Relaxed structures: LiAlO2

In LiAlO2, one Al atom in 8 was replaced by Co, Ga or Sn. All runs used one cell of 32 atoms, in which the atoms and the lattice relaxed.

Co substituting for Al in LiAlO2 (P41212), 1 in 8, spin-polarized, relaxed in PBEsol:
32
Lattice="-5.1946 5.1946 -0.0215 -5.2012 -5.2012 0 5.2108 -0.0097 6.2635" pbc="T T T"
Al -4.296 0.915 -0.005
Li -6.146 4.219 -0.018
O -9.31 -0.866 0.123
O -4.153 -0.849 0.137
O -3.689 -3.458 1.423
O -3.687 1.746 1.428
Li -6.837 1.627 1.544
Li -1.617 1.636 1.523
Al -3.49 3.506 1.548
Al -3.552 -1.694 1.559
O -1.786 -1.539 1.647
O -6.926 -1.543 1.668
O -4.355 -1.099 3.007
O 0.966 -1.042 3.043
Al -6.12 -0.939 3.116
Co -0.89 -0.903 3.126
Li -4.234 0.948 3.116
Li 0.981 0.968 3.126
O -6.281 0.827 3.225
O -1.029 0.953 3.21
O -1.526 -1.799 4.606
O -1.523 3.456 4.564
Al -1.681 -3.565 4.693
Li -3.555 -1.655 4.688
Li 1.649 -1.63 4.729
Al -1.675 1.692 4.683
O -3.435 1.494 4.804
O 1.756 1.499 4.829
O -0.836 -4.166 6.116
O -0.847 1.072 6.108
Li -0.963 -0.964 6.249
Al -4.267 0.886 6.237

Ga substituting for Al in LiAlO2 (P41212), 1 in 8, relaxed in PBEsol:
32
Lattice="-5.1827 5.1827 -0.0054 -5.1925 -5.1925 0 5.1908 0.0017 6.2748" pbc="T T T"
Li -6.157 -0.963 0.005
Al -4.281 0.907 0.001
O -9.297 -0.866 0.13
O -4.133 -0.857 0.134
O -3.691 -3.457 1.434
O -3.666 1.74 1.429
Al -3.53 -1.695 1.56
O -1.761 -1.555 1.639
Li -6.828 1.61 1.557
Li -1.612 1.639 1.551
Al -3.484 3.501 1.558
O -6.914 -1.524 1.692
O -4.332 -1.083 3.007
O 0.928 -1.063 3.023
Al -6.098 -0.919 3.133
Ga -0.917 -0.92 3.136
Li -4.213 0.967 3.133
Li 0.973 0.969 3.136
O -1.06 0.925 3.249
O -6.262 0.848 3.26
O -1.552 -1.764 4.633
O -1.511 3.458 4.575
Al -1.691 -3.534 4.712
Li -3.57 -1.648 4.71
Li 1.643 -1.615 4.721
Al -1.678 1.695 4.709
O -3.44 1.513 4.838
O 1.739 1.498 4.838
O -0.854 -4.136 6.138
O -0.853 1.075 6.136
Al -4.272 0.898 6.266
Li -0.95 4.215 6.262

Sn substituting for Al in LiAlO2 (P41212), 1 in 8, spin-polarized, relaxed in PBEsol:
32
Lattice="-5.2246 5.2246 -0.0315 -5.2815 -5.2815 0 5.2719 0.0096 6.3427" pbc="T T T"
Li -6.245 -0.965 0.03
Al -4.353 0.908 0.005
O -9.387 -0.921 0.119
O -4.267 -0.864 0.132
O -3.816 -3.526 1.427
O -3.692 1.767 1.411
Al -3.659 -1.76 1.518
O -1.883 -1.663 1.453
Li -6.964 1.563 1.524
Li -1.554 1.699 1.526
Al -3.445 3.529 1.531
O -6.966 -1.576 1.69
O -4.392 -1.14 3.013
Al -6.17 -0.964 3.148
O 1.095 -1.027 3.055
Li -4.243 0.963 3.148
Sn -0.965 -0.983 3.164
Li 1.034 1.015 3.164
O -6.346 0.813 3.282
O -1.008 1.076 3.272
O -1.5 3.521 4.606
Al -1.741 -3.678 4.809
Li -3.642 -1.758 4.771
Li 1.718 -1.573 4.801
Al -1.676 1.761 4.765
O -1.644 -1.902 4.874
O 1.774 1.446 4.9
O -3.439 1.514 4.885
O -0.846 -4.285 6.195
O -0.845 1.1 6.177
Al -4.298 0.853 6.291
Li -0.889 4.243 6.265
